KRbSe2O8F2 (P1)

KRbSe2O8F2 was derived from RbSO4F (P-1) by replacing S by Se, then replacing 50% of the Rb by K in an ordered pattern.

How was it computed?
Structure relaxed by PBEsol in the program VASP. Also run on that structure: the hybrid HSE06 (VASP). Relaxed separately: the machine-learned potential SevenNet-l3i5.

Computing times, on virtual CPUs of a shared Intel Xeon server
Method | k-points | One run
PBEsol (VASP) | 5×5×4 | 3.3 min on 4 CPUs
TASK (VASP) | 5×5×4 | 31 min on 4 CPUs
r2SCAN (VASP) | 5×5×4 | 7.6 min on 4 CPUs
r2SCAN0 (VASP) | 3×3×2 | 2.2 min on 16 CPUs
HSE06 (VASP) | 3×3×2 | 3.3 min on 16 CPUs
HSE06+BSE (VASP) | 5×4×4 | 43 min on 16 CPUs
SevenNet-l3i5 | n/a | under 1 s on 1 CPU
One run is the wall time to compute the 14-atom cell from scratch, at fixed geometry with those k-points, plus any analysis of its bands, orbitals and charges, which differs between methods. The time of a method with +BSE in its name includes its semilocal bands and screening, but not the run whose gap it borrows.

Where are the atoms?
The crystal is triclinic (P1). Its primitive cell in POSCAR format:
KRbSe2O8F2
1.0
5.5416 -0.0597 -0.0767
-0.449 5.9917 -0.0052
-2.2573 -1.603 7.1538
O F Se K Rb
8 2 2 1 1
Direct
0.1828 0.1383 0.9009
0.7958 0.8769 0.0894
0.2602 0.3741 0.6406
0.7661 0.6263 0.3517
0.3205 0.6509 0.0757
0.6758 0.3483 0.9393
0.4751 0.9756 0.6852
0.5293 0.0196 0.3284
0.2367 0.8461 0.5486
0.7718 0.1575 0.4521
0.3822 0.238 0.8054
0.6188 0.764 0.1954
0.0909 0.3134 0.2349
0.8941 0.671 0.7525

Rb has 1 F at 3.04 and 7 O at 2.88 to 3.06 Å; K has 1 F at 2.98 and 7 O at 2.75 to 3.11 Å; Se has 4 O at 1.63 to 1.87 Å.

What is known of its stability?
At 0 K, SevenNet-l3i5 finds no imaginary vibration in a supercell of 56 atoms.

What does the calculation predict?
Property | PBEsol | HSE06 | SevenNet-l3i5
Band gap (eV) | 2.96 | 5.28 | n/a
Formation energy (eV/atom) | −0.911 | n/a | −0.860
Volume per atom (Å³) | 16.87 | n/a | 17.78
Bulk modulus (GPa) | n/a | n/a | 11

In PBEsol the gap is nearly direct; the valence edge is mainly O p; the conduction edge is mainly O p and F p. Excitons were added by the Bethe-Salpeter equation (HSE06+BSE, in VASP), on PBEsol bands moved rigidly to the gap of HSE06. In tests, such excitons' binding energies lay up to 35% above those of published calculations. The ions are held still. In a polar crystal their screening weakens the real binding, at times severalfold if it is well under 1 eV. HSE06's gap is often 1 to 3 eV too narrow in a wide-gap crystal, and about 1 eV in a thin film, which puts the excitons too low by as much, and an index up to 15% too high. In HSE06+BSE, the lowest direct exciton's binding energy is 4.47 eV and the lowest bright exciton's energy is 4.09 eV. The binding energy counts from the smallest direct gap, and that exciton is dark or weak.